Relaxed structures: Ga2AlP2Sb

Hydrostatic pressure was applied to Ga2AlP2Sb. The atoms and the lattice relaxed at each pressure.

Ga2AlP2Sb (I-4m2), relaxed in r2SCAN (VASP):
{"group": "I-4m2", "cell": {"a": 4.025, "c": 16.982}, "sites": [["Al", "2a", 0, 0, 0], ["Ga", "4e", 0, 0, 0.3457], ["P", "4f", 0, 0.5, 0.5765], ["Sb", "2c", 0, 0.5, 0.25]]}

Ga2AlP2Sb (I-4m2), relaxed in SCAN (VASP):
{"group": "I-4m2", "cell": {"a": 4.02, "c": 16.946}, "sites": [["Al", "2a", 0, 0, 0], ["Ga", "4e", 0, 0, 0.3457], ["P", "4f", 0, 0.5, 0.5764], ["Sb", "2c", 0, 0.5, 0.25]]}

Ga2AlP2Sb (I-4m2), relaxed in TM (VASP):
{"group": "I-4m2", "cell": {"a": 4.001, "c": 16.904}, "sites": [["Al", "2a", 0, 0, 0], ["Ga", "4e", 0, 0, 0.346], ["P", "4f", 0, 0.5, 0.5764], ["Sb", "2c", 0, 0.5, 0.25]]}

Ga2AlP2Sb (I-4m2), relaxed in PBEsol+D3(BJ) (SIESTA):
{"group": "I-4m2", "cell": {"a": 4.004, "c": 16.822}, "sites": [["Al", "2a", 0, 0, 0], ["Ga", "4e", 0, 0, 0.346], ["P", "4f", 0, 0.5, 0.5764], ["Sb", "2c", 0, 0.5, 0.25]]}

Ga2AlP2Sb (I-4m2), at 1.5 GPa, relaxed in r2SCAN (VASP):
{"group": "I-4m2", "cell": {"a": 4.0, "c": 16.871}, "sites": [["Al", "2a", 0, 0, 0], ["Ga", "4e", 0, 0, 0.3458], ["P", "4f", 0, 0.5, 0.5766], ["Sb", "2c", 0, 0.5, 0.25]]}

Ga2AlP2Sb (I-4m2), at 1.5 GPa, relaxed in PBEsol (VASP):
{"group": "I-4m2", "cell": {"a": 3.994, "c": 16.798}, "sites": [["Al", "2a", 0, 0, 0], ["Ga", "4e", 0, 0, 0.3459], ["P", "4f", 0, 0.5, 0.5768], ["Sb", "2c", 0, 0.5, 0.25]]}

Ga2AlP2Sb (I-4m2), at 1.5 GPa, relaxed in SCAN (VASP):
{"group": "I-4m2", "cell": {"a": 3.993, "c": 16.849}, "sites": [["Al", "2a", 0, 0, 0], ["Ga", "4e", 0, 0, 0.3456], ["P", "4f", 0, 0.5, 0.5764], ["Sb", "2c", 0, 0.5, 0.25]]}

Ga2AlP2Sb (I-4m2), at 1.5 GPa, relaxed in PBEsol+D3(BJ) (SIESTA):
{"group": "I-4m2", "cell": {"a": 3.98, "c": 16.705}, "sites": [["Al", "2a", 0, 0, 0], ["Ga", "4e", 0, 0, 0.3462], ["P", "4f", 0, 0.5, 0.5764], ["Sb", "2c", 0, 0.5, 0.25]]}

Ga2AlP2Sb (I-4m2), at 3 GPa, relaxed in r2SCAN (VASP):
{"group": "I-4m2", "cell": {"a": 3.977, "c": 16.764}, "sites": [["Al", "2a", 0, 0, 0], ["Ga", "4e", 0, 0, 0.3459], ["P", "4f", 0, 0.5, 0.5766], ["Sb", "2c", 0, 0.5, 0.25]]}

Ga2AlP2Sb (I-4m2), at 3 GPa, relaxed in PBEsol (VASP):
{"group": "I-4m2", "cell": {"a": 3.97, "c": 16.687}, "sites": [["Al", "2a", 0, 0, 0], ["Ga", "4e", 0, 0, 0.3461], ["P", "4f", 0, 0.5, 0.5768], ["Sb", "2c", 0, 0.5, 0.25]]}

Ga2AlP2Sb (I-4m2), at 3 GPa, relaxed in SCAN (VASP):
{"group": "I-4m2", "cell": {"a": 3.969, "c": 16.748}, "sites": [["Al", "2a", 0, 0, 0], ["Ga", "4e", 0, 0, 0.3457], ["P", "4f", 0, 0.5, 0.5765], ["Sb", "2c", 0, 0.5, 0.25]]}

Ga2AlP2Sb (I-4m2), at 3 GPa, relaxed in TM (VASP):
{"group": "I-4m2", "cell": {"a": 3.957, "c": 16.67}, "sites": [["Al", "2a", 0, 0, 0], ["Ga", "4e", 0, 0, 0.3463], ["P", "4f", 0, 0.5, 0.5764], ["Sb", "2c", 0, 0.5, 0.25]]}

Ga2AlP2Sb (I-4m2), at 3 GPa, relaxed in PBEsol+D3(BJ) (SIESTA):
{"group": "I-4m2", "cell": {"a": 3.959, "c": 16.597}, "sites": [["Al", "2a", 0, 0, 0], ["Ga", "4e", 0, 0, 0.3463], ["P", "4f", 0, 0.5, 0.5763], ["Sb", "2c", 0, 0.5, 0.25]]}

Ga2AlP2Sb (I-4m2), at 4.5 GPa, relaxed in r2SCAN (VASP):
{"group": "I-4m2", "cell": {"a": 3.957, "c": 16.662}, "sites": [["Al", "2a", 0, 0, 0], ["Ga", "4e", 0, 0, 0.3461], ["P", "4f", 0, 0.5, 0.5766], ["Sb", "2c", 0, 0.5, 0.25]]}

Ga2AlP2Sb (I-4m2), at 4.5 GPa, relaxed in PBEsol (VASP):
{"group": "I-4m2", "cell": {"a": 3.949, "c": 16.583}, "sites": [["Al", "2a", 0, 0, 0], ["Ga", "4e", 0, 0, 0.3462], ["P", "4f", 0, 0.5, 0.5768], ["Sb", "2c", 0, 0.5, 0.25]]}

Ga2AlP2Sb (I-4m2), at 4.5 GPa, relaxed in SCAN (VASP):
{"group": "I-4m2", "cell": {"a": 3.949, "c": 16.636}, "sites": [["Al", "2a", 0, 0, 0], ["Ga", "4e", 0, 0, 0.3456], ["P", "4f", 0, 0.5, 0.5766], ["Sb", "2c", 0, 0.5, 0.25]]}

Ga2AlP2Sb (I-4m2), at 4.5 GPa, relaxed in PBEsol+D3(BJ) (SIESTA):
{"group": "I-4m2", "cell": {"a": 3.939, "c": 16.493}, "sites": [["Al", "2a", 0, 0, 0], ["Ga", "4e", 0, 0, 0.3465], ["P", "4f", 0, 0.5, 0.5763], ["Sb", "2c", 0, 0.5, 0.25]]}
